Relaxed structures from a DFT study of N on Sb's site in AlSb (F-43m)

They can include metastable forms and reference structures, such as a clean host or a free molecule. Learned potentials proposed many of the starting structures, and made any amorphous part.

A periodic cell (Al27NSb26, charge -2), relaxed in HSE06:
54
Lattice="9.2372 0 -9.2372 0 9.2372 -9.2372 9.2372 9.2372 0" pbc="T T T"
Al 15.414 15.421 -18.436
Al 9.612 9.584 -18.095
Al 11.946 11.879 -18.093
Sb 13.756 13.76 -17.014
N 10.778 10.737 -16.933
Sb 17.04 17.049 -16.95
Al 11.94 9.594 -15.777
Al 9.615 11.88 -15.771
Al 9.238 6.199 -15.369
Al 6.2 9.25 -15.361
Al 15.353 12.341 -15.399
Al 12.324 15.337 -15.391
Sb 13.761 10.743 -13.955
Sb 10.699 13.761 -13.959
Sb 10.817 7.818 -13.945
Sb 7.797 10.849 -13.937
Sb 13.853 16.93 -13.858
Sb 16.944 13.849 -13.848
Al 12.314 12.341 -12.364
Al 9.259 3.107 -12.255
Al 6.164 6.159 -12.31
Al 12.288 6.182 -12.317
Al 3.115 9.249 -12.27
Al 9.222 9.246 -12.342
Al 15.404 9.295 -12.308
Al 6.164 12.309 -12.311
Al 9.278 15.421 -12.301
Sb 7.718 7.686 -10.761
Sb 13.871 7.715 -10.778
Sb 10.784 10.789 -10.784
Sb 13.863 13.848 -10.769
Sb 7.705 13.882 -10.772
Sb 10.869 4.524 -10.656
Sb 4.542 10.848 -10.675
Sb 17.043 10.75 -10.666
Sb 10.76 17.048 -10.67
Al 6.138 9.245 -9.253
Al 6.216 3.106 -9.214
Al 9.252 6.103 -9.222
Al 3.105 6.199 -9.237
Al 12.326 9.25 -9.228
Al 9.246 12.331 -9.231
Sb 10.789 7.695 -7.686
Sb 4.532 7.819 -7.659
Sb 7.695 10.789 -7.691
Sb 13.876 10.789 -7.683
Sb 10.786 13.886 -7.689
Sb 7.817 4.523 -7.606
Al 6.157 6.182 -6.185
Al 3.089 3.096 -6.146
Al 9.249 9.251 -6.148
Sb 4.627 4.65 -4.61
Sb 7.697 7.715 -4.604
Sb 10.791 10.79 -4.594

A periodic cell (Al27NSb26, charge -4), relaxed in HSE06:
54
Lattice="9.2372 0 -9.2372 0 9.2372 -9.2372 9.2372 9.2372 0" pbc="T T T"
Al 15.396 15.418 -18.417
Al 11.934 12.02 -18.089
Al 9.863 9.436 -17.853
Sb 13.779 13.766 -16.99
Sb 16.979 17.034 -16.951
N 10.788 11.073 -16.925
Al 11.692 9.488 -16.015
Al 9.635 12.019 -15.768
Al 9.212 6.232 -15.352
Al 6.209 9.24 -15.351
Al 15.307 12.282 -15.357
Al 12.345 15.344 -15.368
Sb 13.689 10.611 -14.028
Sb 7.833 10.879 -13.973
Sb 10.814 7.81 -13.902
Sb 10.728 13.771 -13.925
Sb 16.945 13.804 -13.851
Sb 13.875 16.938 -13.837
Al 9.216 9.239 -12.356
Al 12.361 12.281 -12.405
Al 12.268 6.189 -12.311
Al 3.123 9.24 -12.263
Al 15.409 9.341 -12.304
Al 6.16 12.224 -12.315
Al 15.405 15.349 -12.308
Al 9.295 15.42 -12.314
Al 9.215 3.049 -12.209
Sb 7.696 7.704 -10.78
Sb 13.874 7.724 -10.781
Sb 10.78 10.799 -10.795
Sb 13.865 13.804 -10.764
Sb 7.682 13.878 -10.792
Sb 10.843 4.542 -10.684
Sb 10.764 17.031 -10.732
Sb 17.124 10.62 -10.583
Sb 4.504 10.879 -10.641
Al 6.267 3.05 -9.255
Al 3.126 6.232 -9.26
Al 6.121 9.239 -9.26
Al 9.229 6.115 -9.245
Al 12.327 9.259 -9.227
Al 9.245 12.357 -9.233
Sb 10.789 7.685 -7.686
Sb 4.575 7.813 -7.658
Sb 7.683 10.799 -7.697
Sb 13.889 10.802 -7.681
Sb 10.784 13.932 -7.691
Sb 7.799 4.537 -7.626
Al 6.167 6.187 -6.207
Al 3.086 3.121 -6.148
Al 9.247 9.259 -6.149
Sb 4.646 4.648 -4.593
Sb 7.695 7.724 -4.6
Sb 10.792 10.8 -4.583

A periodic cell (Al27NSb26, charge -3, net moment 1 μB), relaxed in HSE06:
54
Lattice="9.2372 0 -9.2372 0 9.2372 -9.2372 9.2372 9.2372 0" pbc="T T T"
Al 15.406 15.424 -18.427
Al 11.923 11.962 -18.088
Al 9.756 9.486 -17.959
Sb 13.761 13.773 -17.001
N 10.773 10.885 -16.939
Sb 17.014 17.038 -16.937
Al 11.79 9.487 -15.919
Al 9.633 11.963 -15.781
Al 9.219 6.199 -15.357
Al 15.314 12.308 -15.381
Al 12.336 15.351 -15.376
Al 6.211 9.25 -15.35
Sb 13.71 10.662 -14.006
Sb 7.825 10.874 -13.959
Sb 10.802 7.801 -13.92
Sb 10.716 13.776 -13.943
Sb 16.934 13.814 -13.847
Sb 13.87 16.94 -13.843
Al 9.217 9.245 -12.351
Al 12.337 12.307 -12.397
Al 12.283 6.188 -12.312
Al 3.125 9.249 -12.264
Al 15.404 9.319 -12.308
Al 6.165 12.265 -12.31
Al 9.286 15.427 -12.305
Al 15.405 15.371 -12.307
Al 9.234 3.08 -12.222
Sb 7.702 7.705 -10.773
Sb 13.871 7.726 -10.775
Sb 10.782 10.799 -10.795
Sb 13.868 13.815 -10.774
Sb 7.696 13.884 -10.78
Sb 10.853 4.545 -10.67
Sb 4.517 10.873 -10.651
Sb 10.778 17.037 -10.697
Sb 17.093 10.674 -10.617
Al 3.121 6.2 -9.253
Al 6.124 9.245 -9.258
Al 6.255 3.08 -9.235
Al 9.239 6.121 -9.237
Al 12.326 9.266 -9.224
Al 9.244 12.342 -9.231
Sb 10.789 7.695 -7.687
Sb 4.557 7.803 -7.67
Sb 7.681 10.797 -7.694
Sb 13.894 10.802 -7.682
Sb 10.786 13.905 -7.689
Sb 7.814 4.542 -7.618
Al 6.166 6.186 -6.192
Al 3.091 3.107 -6.145
Al 9.251 9.265 -6.149
Sb 4.639 4.65 -4.599
Sb 7.7 7.727 -4.603
Sb 10.791 10.801 -4.579

A periodic cell (Al27NSb26), relaxed in DD-RSH-CAM:
54
Lattice="9.2372 0 -9.2372 0 9.2372 -9.2372 9.2372 9.2372 0" pbc="T T T"
Al 9.59 9.583 -18.124
Al 11.972 11.958 -18.128
Sb 13.766 13.765 -16.96
N 10.781 10.785 -16.937
Sb 17.039 17.04 -16.934
Al 11.968 9.582 -15.75
Al 9.583 11.96 -15.745
Al 9.233 6.166 -15.389
Al 6.17 9.232 -15.386
Al 15.379 12.323 -15.397
Al 12.32 15.369 -15.393
Sb 10.782 7.798 -13.959
Sb 7.792 10.789 -13.952
Sb 13.76 10.77 -13.955
Sb 10.754 13.766 -13.948
Sb 16.933 13.854 -13.855
Sb 13.853 16.931 -13.856
Al 9.239 3.089 -12.298
Al 6.16 6.158 -12.318
Al 12.32 6.169 -12.313
Al 3.09 9.233 -12.3
Al 9.229 9.23 -12.333
Al 15.397 9.249 -12.315
Al 12.318 12.325 -12.336
Sb 7.697 7.695 -10.776
Sb 13.853 7.716 -10.77
Sb 10.776 10.778 -10.79
Sb 7.707 13.861 -10.769
Sb 13.858 13.858 -10.782
Sb 10.804 4.528 -10.685
Sb 4.53 10.796 -10.686
Sb 17.035 10.776 -10.676
Sb 10.776 17.034 -10.677
Al 6.173 3.089 -9.239
Al 9.235 6.133 -9.243
Al 3.088 6.167 -9.243
Al 15.396 6.168 -9.236
Al 6.144 9.233 -9.246
Al 12.306 9.248 -9.227
Al 9.247 12.307 -9.231
Sb 7.789 4.527 -7.679
Sb 10.777 7.687 -7.699
Sb 4.521 7.796 -7.694
Sb 7.69 10.778 -7.7
Sb 13.867 10.78 -7.698
Sb 10.779 13.866 -7.698
Al 6.165 6.167 -6.155
Al 9.252 9.248 -6.169
Al 12.312 12.309 -6.163
Sb 4.614 4.624 -4.624
Sb 7.705 7.718 -4.623
Sb 10.78 10.78 -4.606
Al 6.163 3.089 -3.08
Al 9.237 6.167 -3.082

A periodic cell (Al27NSb26, charge -1, net moment 1 μB), relaxed in DD-RSH-CAM:
54
Lattice="9.2372 0 -9.2372 0 9.2372 -9.2372 9.2372 9.2372 0" pbc="T T T"
Al 9.601 9.593 -18.101
Al 11.95 11.915 -18.113
Sb 13.752 13.763 -16.988
N 10.767 10.766 -16.932
Sb 17.032 17.047 -16.941
Al 11.94 9.592 -15.769
Al 9.579 11.925 -15.753
Al 9.226 6.182 -15.38
Al 6.175 9.24 -15.373
Al 15.359 12.333 -15.401
Al 12.312 15.354 -15.395
Sb 10.791 7.807 -13.954
Sb 13.751 10.761 -13.958
Sb 10.717 13.765 -13.953
Sb 7.782 10.821 -13.943
Sb 16.929 13.852 -13.852
Sb 13.845 16.927 -13.859
Al 12.306 12.332 -12.351
Al 9.241 3.1 -12.277
Al 6.155 6.158 -12.314
Al 12.3 6.176 -12.317
Al 3.098 9.24 -12.288
Al 9.218 9.238 -12.341
Al 15.393 9.277 -12.312
Sb 7.702 7.692 -10.771
Sb 13.855 7.719 -10.775
Sb 10.769 10.785 -10.788
Sb 7.698 13.875 -10.773
Sb 13.852 13.853 -10.778
Sb 10.829 4.529 -10.672
Sb 4.529 10.821 -10.681
Sb 17.034 10.767 -10.669
Sb 10.764 17.047 -10.671
Al 6.135 9.239 -9.251
Al 6.185 3.098 -9.228
Al 9.235 6.119 -9.235
Al 3.089 6.182 -9.242
Al 15.398 6.178 -9.219
Al 12.307 9.252 -9.229
Al 9.238 12.322 -9.232
Sb 10.774 7.693 -7.696
Sb 4.517 7.811 -7.681
Sb 7.686 10.784 -7.698
Sb 13.864 10.786 -7.691
Sb 10.775 13.877 -7.694
Sb 7.792 4.528 -7.644
Al 3.074 3.084 -6.155
Al 6.152 6.179 -6.171
Al 9.243 9.251 -6.159
Sb 4.615 4.638 -4.618
Sb 7.693 7.72 -4.613
Sb 10.777 10.785 -4.599
Al 6.155 3.081 -3.076
Al 9.251 6.18 -3.072

A periodic cell (Al27NSb26, charge -2), relaxed in DD-RSH-CAM:
54
Lattice="9.2372 0 -9.2372 0 9.2372 -9.2372 9.2372 9.2372 0" pbc="T T T"
Al 15.416 15.421 -18.438
Al 9.615 9.585 -18.092
Al 11.943 11.876 -18.091
Sb 13.755 13.762 -17.026
N 10.779 10.734 -16.933
Sb 17.039 17.054 -16.949
Al 11.939 9.593 -15.779
Al 9.616 11.877 -15.775
Al 9.235 6.202 -15.368
Al 6.203 9.25 -15.355
Al 15.343 12.344 -15.4
Al 12.325 15.327 -15.388
Sb 13.763 10.736 -13.952
Sb 10.686 13.764 -13.96
Sb 10.819 7.821 -13.947
Sb 7.801 10.857 -13.94
Sb 13.853 16.926 -13.857
Sb 16.942 13.846 -13.849
Al 12.313 12.345 -12.374
Al 6.168 6.158 -12.307
Al 12.291 6.182 -12.32
Al 3.12 9.25 -12.267
Al 9.22 9.247 -12.348
Al 15.404 9.286 -12.308
Al 6.165 12.303 -12.31
Al 9.276 15.42 -12.298
Al 9.257 3.114 -12.243
Sb 7.719 7.692 -10.758
Sb 13.864 7.718 -10.771
Sb 10.785 10.791 -10.793
Sb 13.862 13.846 -10.771
Sb 7.706 13.877 -10.77
Sb 10.884 4.527 -10.654
Sb 17.043 10.744 -10.667
Sb 4.538 10.856 -10.671
Sb 10.76 17.053 -10.671
Al 6.132 9.247 -9.255
Al 6.228 3.114 -9.217
Al 9.247 6.092 -9.228
Al 3.106 6.202 -9.24
Al 12.318 9.254 -9.221
Al 9.249 12.326 -9.229
Sb 10.786 7.679 -7.689
Sb 4.531 7.822 -7.659
Sb 7.687 10.792 -7.69
Sb 13.889 10.793 -7.69
Sb 10.786 13.89 -7.689
Sb 7.819 4.526 -7.591
Al 6.154 6.182 -6.182
Al 9.256 9.254 -6.155
Al 3.086 3.087 -6.149
Sb 4.626 4.642 -4.61
Sb 7.705 7.718 -4.61
Sb 10.785 10.793 -4.581

A periodic cell (Al27NSb26, charge -4), relaxed in DD-RSH-CAM:
54
Lattice="9.2372 0 -9.2372 0 9.2372 -9.2372 9.2372 9.2372 0" pbc="T T T"
Al 15.396 15.419 -18.416
Al 11.931 12.016 -18.085
Al 9.861 9.44 -17.855
Sb 13.777 13.764 -16.995
Sb 16.983 17.038 -16.954
N 10.788 11.067 -16.925
Al 11.695 9.492 -16.013
Al 9.639 12.015 -15.771
Al 9.211 6.232 -15.351
Al 6.21 9.24 -15.351
Al 15.305 12.281 -15.357
Al 12.345 15.341 -15.368
Sb 13.687 10.605 -14.03
Sb 7.836 10.883 -13.976
Sb 10.818 7.815 -13.906
Sb 10.723 13.768 -13.926
Sb 16.945 13.802 -13.851
Sb 13.874 16.939 -13.837
Al 9.216 9.24 -12.357
Al 12.361 12.28 -12.407
Al 12.268 6.19 -12.312
Al 3.123 9.24 -12.262
Al 15.409 9.342 -12.304
Al 6.16 12.223 -12.315
Al 15.404 15.348 -12.308
Al 9.295 15.421 -12.313
Al 9.214 3.049 -12.206
Sb 7.696 7.704 -10.78
Sb 13.875 7.725 -10.782
Sb 10.781 10.799 -10.796
Sb 13.864 13.802 -10.764
Sb 7.681 13.879 -10.793
Sb 10.848 4.54 -10.683
Sb 10.76 17.036 -10.727
Sb 17.126 10.614 -10.581
Sb 4.501 10.882 -10.639
Al 6.269 3.05 -9.255
Al 3.127 6.232 -9.261
Al 6.12 9.239 -9.259
Al 9.229 6.113 -9.245
Al 12.326 9.259 -9.227
Al 9.246 12.357 -9.232
Sb 10.789 7.684 -7.686
Sb 4.571 7.817 -7.654
Sb 7.682 10.8 -7.697
Sb 13.891 10.803 -7.681
Sb 10.784 13.935 -7.691
Sb 7.801 4.535 -7.621
Al 6.167 6.188 -6.208
Al 3.086 3.121 -6.149
Al 9.247 9.259 -6.149
Sb 4.646 4.649 -4.593
Sb 7.694 7.724 -4.599
Sb 10.792 10.801 -4.581

A periodic cell (Al27NSb26, charge -3, net moment 1 μB), relaxed in DD-RSH-CAM:
54
Lattice="9.2372 0 -9.2372 0 9.2372 -9.2372 9.2372 9.2372 0" pbc="T T T"
Al 15.406 15.425 -18.426
Al 11.92 11.958 -18.085
Al 9.755 9.492 -17.96
Sb 13.759 13.77 -17.007
N 10.773 10.881 -16.939
Sb 17.018 17.042 -16.94
Al 11.791 9.492 -15.918
Al 9.636 11.959 -15.784
Al 9.218 6.199 -15.356
Al 6.212 9.25 -15.35
Al 15.311 12.307 -15.381
Al 12.336 15.348 -15.377
Sb 13.708 10.658 -14.007
Sb 7.827 10.877 -13.961
Sb 10.805 7.804 -13.924
Sb 10.711 13.774 -13.945
Sb 16.934 13.813 -13.847
Sb 13.869 16.94 -13.844
Al 9.218 9.245 -12.352
Al 12.337 12.307 -12.399
Al 12.282 6.189 -12.313
Al 3.125 9.249 -12.263
Al 15.404 9.319 -12.308
Al 6.165 12.265 -12.31
Al 9.287 15.427 -12.304
Al 15.405 15.37 -12.307
Al 9.234 3.08 -12.22
Sb 7.703 7.705 -10.772
Sb 13.871 7.726 -10.776
Sb 10.782 10.799 -10.796
Sb 13.868 13.813 -10.774
Sb 7.696 13.885 -10.78
Sb 10.858 4.543 -10.668
Sb 10.775 17.041 -10.693
Sb 17.094 10.671 -10.616
Sb 4.515 10.877 -10.649
Al 3.122 6.2 -9.254
Al 6.123 9.245 -9.258
Al 6.257 3.08 -9.235
Al 9.239 6.119 -9.236
Al 12.325 9.265 -9.224
Al 9.245 12.342 -9.231
Sb 10.789 7.694 -7.686
Sb 4.553 7.806 -7.667
Sb 7.68 10.798 -7.694
Sb 13.895 10.802 -7.683
Sb 10.786 13.907 -7.689
Sb 7.816 4.539 -7.613
Al 6.166 6.187 -6.193
Al 3.09 3.106 -6.145
Al 9.251 9.265 -6.149
Sb 4.639 4.651 -4.599
Sb 7.7 7.727 -4.603
Sb 10.79 10.802 -4.578
